Relaxed structures: CsCdCoH6

Hydrostatic pressure was applied to CsCdCoH6. The atoms and the lattice relaxed at each pressure.

CsCdCoH6 (P312), unstable to distortion according to a learned potential, relaxed in PBEsol (GPAW):
{"group": "P312", "cell": {"a": 4.687, "c": 6.245}, "sites": [["Cd", "1f", "2/3", "1/3", 0.5], ["Co", "1d", "1/3", "2/3", 0.5], ["Cs", "1a", 0, 0, 0], ["H", "6l", 0.0833, 0.4058, 0.3458]]}

CsCdCoH6 (P312), unstable to distortion according to a learned potential, relaxed in r2SCAN (VASP):
{"group": "P312", "cell": {"a": 4.75, "c": 6.328}, "sites": [["Cd", "1f", "2/3", "1/3", 0.5], ["Co", "1d", "1/3", "2/3", 0.5], ["Cs", "1a", 0, 0, 0], ["H", "6l", 0.0817, 0.4121, 0.3485]]}

CsCdCoH6 (P312), unstable to distortion according to a learned potential, relaxed in AM05 (VASP):
{"group": "P312", "cell": {"a": 4.712, "c": 6.321}, "sites": [["Cd", "1f", "2/3", "1/3", 0.5], ["Co", "1d", "1/3", "2/3", 0.5], ["Cs", "1a", 0, 0, 0], ["H", "6l", 0.0867, 0.4079, 0.3478]]}

CsCdCoH6 (P312), at 3 GPa, relaxed in HSE06 (VASP):
{"group": "P312", "cell": {"a": 4.689, "c": 6.055}, "sites": [["Cd", "1f", "2/3", "1/3", 0.5], ["Co", "1d", "1/3", "2/3", 0.5], ["Cs", "1a", 0, 0, 0], ["H", "6l", 0.0797, 0.415, 0.3403]]}

CsCdCoH6 (P312), at 3 GPa, relaxed in PBEsol (GPAW):
{"group": "P312", "cell": {"a": 4.602, "c": 6.013}, "sites": [["Cd", "1f", "2/3", "1/3", 0.5], ["Co", "1d", "1/3", "2/3", 0.5], ["Cs", "1a", 0, 0, 0], ["H", "6l", 0.0826, 0.405, 0.339]]}

CsCdCoH6 (P312), at 3 GPa, relaxed in r2SCAN (VASP):
{"group": "P312", "cell": {"a": 4.659, "c": 6.089}, "sites": [["Cd", "1f", "2/3", "1/3", 0.5], ["Co", "1d", "1/3", "2/3", 0.5], ["Cs", "1a", 0, 0, 0], ["H", "6l", 0.0813, 0.4105, 0.342]]}

CsCdCoH6 (P312), at 3 GPa, relaxed in AM05 (VASP):
{"group": "P312", "cell": {"a": 4.618, "c": 6.068}, "sites": [["Cd", "1f", "2/3", "1/3", 0.5], ["Co", "1d", "1/3", "2/3", 0.5], ["Cs", "1a", 0, 0, 0], ["H", "6l", 0.0861, 0.4062, 0.3407]]}

CsCdCoH6 (P312), at 6 GPa, relaxed in HSE06 (VASP):
{"group": "P312", "cell": {"a": 4.617, "c": 5.874}, "sites": [["Cd", "1f", "2/3", "1/3", 0.5], ["Co", "1d", "1/3", "2/3", 0.5], ["Cs", "1a", 0, 0, 0], ["H", "6l", 0.0795, 0.4146, 0.3349]]}

CsCdCoH6 (P312), at 6 GPa, relaxed in PBEsol (GPAW):
{"group": "P312", "cell": {"a": 4.538, "c": 5.846}, "sites": [["Cd", "1f", "2/3", "1/3", 0.5], ["Co", "1d", "1/3", "2/3", 0.5], ["Cs", "1a", 0, 0, 0], ["H", "6l", 0.082, 0.405, 0.3336]]}

CsCdCoH6 (P312), at 6 GPa, relaxed in r2SCAN (VASP):
{"group": "P312", "cell": {"a": 4.591, "c": 5.915}, "sites": [["Cd", "1f", "2/3", "1/3", 0.5], ["Co", "1d", "1/3", "2/3", 0.5], ["Cs", "1a", 0, 0, 0], ["H", "6l", 0.0809, 0.4101, 0.3369]]}

CsCdCoH6 (P312), at 6 GPa, relaxed in AM05 (VASP):
{"group": "P312", "cell": {"a": 4.55, "c": 5.889}, "sites": [["Cd", "1f", "2/3", "1/3", 0.5], ["Co", "1d", "1/3", "2/3", 0.5], ["Cs", "1a", 0, 0, 0], ["H", "6l", 0.0855, 0.4058, 0.3352]]}

CsCdCoH6 (P312), at 9 GPa, relaxed in HSE06 (VASP):
{"group": "P312", "cell": {"a": 4.562, "c": 5.733}, "sites": [["Cd", "1f", "2/3", "1/3", 0.5], ["Co", "1d", "1/3", "2/3", 0.5], ["Cs", "1a", 0, 0, 0], ["H", "6l", 0.0793, 0.4151, 0.3303]]}

CsCdCoH6 (P312), at 9 GPa, relaxed in PBEsol (GPAW):
{"group": "P312", "cell": {"a": 4.487, "c": 5.708}, "sites": [["Cd", "1f", "2/3", "1/3", 0.5], ["Co", "1d", "1/3", "2/3", 0.5], ["Cs", "1a", 0, 0, 0], ["H", "6l", 0.0814, 0.4064, 0.3286]]}

CsCdCoH6 (P312), at 9 GPa, relaxed in r2SCAN (VASP):
{"group": "P312", "cell": {"a": 4.537, "c": 5.776}, "sites": [["Cd", "1f", "2/3", "1/3", 0.5], ["Co", "1d", "1/3", "2/3", 0.5], ["Cs", "1a", 0, 0, 0], ["H", "6l", 0.0806, 0.4105, 0.3324]]}

CsCdCoH6 (P312), at 9 GPa, relaxed in AM05 (VASP):
{"group": "P312", "cell": {"a": 4.496, "c": 5.746}, "sites": [["Cd", "1f", "2/3", "1/3", 0.5], ["Co", "1d", "1/3", "2/3", 0.5], ["Cs", "1a", 0, 0, 0], ["H", "6l", 0.0849, 0.4066, 0.3303]]}

CsCdCoH6 (P312), at 12 GPa, relaxed in HSE06 (VASP):
{"group": "P312", "cell": {"a": 4.516, "c": 5.609}, "sites": [["Cd", "1f", "2/3", "1/3", 0.5], ["Co", "1d", "1/3", "2/3", 0.5], ["Cs", "1a", 0, 0, 0], ["H", "6l", 0.079, 0.4165, 0.3258]]}

CsCdCoH6 (P312), at 12 GPa, relaxed in PBEsol (GPAW):
{"group": "P312", "cell": {"a": 4.448, "c": 5.585}, "sites": [["Cd", "1f", "2/3", "1/3", 0.5], ["Co", "1d", "1/3", "2/3", 0.5], ["Cs", "1a", 0, 0, 0], ["H", "6l", 0.0805, 0.409, 0.3236]]}

CsCdCoH6 (P312), at 12 GPa, relaxed in r2SCAN (VASP):
{"group": "P312", "cell": {"a": 4.494, "c": 5.656}, "sites": [["Cd", "1f", "2/3", "1/3", 0.5], ["Co", "1d", "1/3", "2/3", 0.5], ["Cs", "1a", 0, 0, 0], ["H", "6l", 0.0801, 0.4118, 0.3281]]}

CsCdCoH6 (P312), at 12 GPa, relaxed in AM05 (VASP):
{"group": "P312", "cell": {"a": 4.453, "c": 5.621}, "sites": [["Cd", "1f", "2/3", "1/3", 0.5], ["Co", "1d", "1/3", "2/3", 0.5], ["Cs", "1a", 0, 0, 0], ["H", "6l", 0.0842, 0.4087, 0.3254]]}
